Relaxed structures: CuInSe2

The amount of Fe in CuInSe2 was varied, by putting it in place of one Cu atom in cells of 32 and 16 atoms. In each cell the atoms and the lattice relaxed.

Fe substituting for Cu in CuInSe2 (I-42d), 12.5% Fe, spin-polarized, relaxed in r2SCAN:
{"group": "I-4", "cell": {"a": 8.226, "c": 23.367}, "sites": [["Cu", "2a", 0, 0, 0], ["Cu", "2b", 0, 0, 0.5], ["Cu", "2c", 0, 0.5, 0.25], ["Cu", "8g", 0.2483, 0.7506, 0.1245], ["Fe", "2d", 0, 0.5, 0.75], ["In", "4e", 0, 0, 0.2496], ["In", "4f", 0, 0.5, 0.5002], ["In", "8g", 0.2488, 0.251, 0.1243], ["Se", "8g", 0.0147, 0.2349, 0.9377], ["Se", "8g", 0.0148, 0.7347, 0.1874], ["Se", "8g", 0.015, 0.7361, 0.6868], ["Se", "8g", 0.016, 0.2354, 0.4378]]}

Fe substituting for Cu in CuInSe2 (I-42d), 12.5% Fe, spin-polarized, relaxed in PBEsol:
{"group": "I-4", "cell": {"a": 8.169, "c": 23.168}, "sites": [["Cu", "2a", 0, 0, 0], ["Cu", "2b", 0, 0, 0.5], ["Cu", "2c", 0, 0.5, 0.25], ["Cu", "8g", 0.2487, 0.2489, 0.8752], ["Fe", "2d", 0, 0.5, 0.75], ["In", "4e", 0, 0, 0.2497], ["In", "4f", 0, 0.5, 0.0005], ["In", "8g", 0.2498, 0.25, 0.1246], ["Se", "8g", 0.0168, 0.7326, 0.1873], ["Se", "8g", 0.017, 0.2334, 0.9379], ["Se", "8g", 0.018, 0.7304, 0.6878], ["Se", "8g", 0.0181, 0.2322, 0.4373]]}

Fe substituting for Cu in CuInSe2 (I-42d), 12.5% Fe, spin-polarized, relaxed in HSE06:
{"group": "I-4", "cell": {"a": 8.265, "c": 23.468}, "sites": [["Cu", "2a", 0, 0, 0], ["Cu", "2b", 0, 0, 0.5], ["Cu", "2c", 0, 0.5, 0.25], ["Cu", "8g", 0.248, 0.7502, 0.1245], ["Fe", "2d", 0, 0.5, 0.75], ["In", "4e", 0, 0, 0.2499], ["In", "4f", 0, 0.5, 0.5002], ["In", "8g", 0.2481, 0.2506, 0.1243], ["Se", "8g", 0.0114, 0.7395, 0.6865], ["Se", "8g", 0.0115, 0.7382, 0.1875], ["Se", "8g", 0.0116, 0.2382, 0.9377], ["Se", "8g", 0.0121, 0.2387, 0.4378]]}

Fe substituting for Cu in CuInSe2 (I-42d), 25% Fe, spin-polarized, relaxed in r2SCAN:
16
Lattice="-2.9136 2.9127 5.8515 2.9136 -2.9127 5.8515 5.8296 5.8279 0" pbc="T T T"
Cu 5.829 2.915 2.927
In 2.915 5.827 2.935
Se 1.46 1.627 4.396
Se 4.365 4.186 4.386
Cu 2.902 2.932 5.852
In 0.014 5.839 5.851
In 5.817 5.816 5.851
Cu 2.929 8.722 5.852
Se 1.636 -1.471 7.307
Se 4.193 1.472 7.307
Se 1.633 4.375 7.318
Se 4.198 7.279 7.318
Fe 2.914 0.001 8.774
In 0.001 2.913 8.768
Se 1.454 1.287 10.247
Se 4.379 4.556 10.237

Fe substituting for Cu in CuInSe2 (I-42d), 25% Fe, spin-polarized, relaxed in PBEsol:
16
Lattice="-2.893 2.8872 5.7991 2.893 -2.8872 5.7991 5.7932 5.7816 0" pbc="T T T"
In 2.895 0.002 2.899
Cu 5.791 2.893 2.91
In 2.898 5.78 2.9
Se 1.432 1.668 4.336
Se 4.338 4.127 4.355
Cu -2.871 2.871 5.8
Cu 2.875 2.907 5.8
In 0.013 5.78 5.797
In 5.784 5.779 5.797
Se 1.677 -1.439 7.248
Se 4.113 1.442 7.248
Se 1.65 4.339 7.261
Se 4.147 7.22 7.261
Fe 2.895 0.002 8.683
Se 1.464 1.223 10.135
Se 4.352 4.545 10.154

Fe substituting for Cu in CuInSe2 (I-42d), 25% Fe, spin-polarized, relaxed in HSE06:
16
Lattice="-2.9273 2.9243 5.8848 2.9273 -2.9243 5.8848 5.8583 5.8524 0" pbc="T T T"
Fe 0.001 2.925 2.945
In 2.93 5.851 2.96
Se 1.475 1.584 4.423
Se 4.386 4.24 4.41
In 5.867 0.021 5.883
Cu 2.916 2.945 5.885
In 5.848 5.833 5.883
Cu 2.944 8.758 5.885
Se 1.599 -1.484 7.354
Se 4.258 1.486 7.354
Se 1.6 4.395 7.356
Se 4.261 7.307 7.356
In 0.001 2.925 8.808
Cu 2.93 5.851 8.823
Se 1.454 1.342 10.308
Se 4.401 4.538 10.294
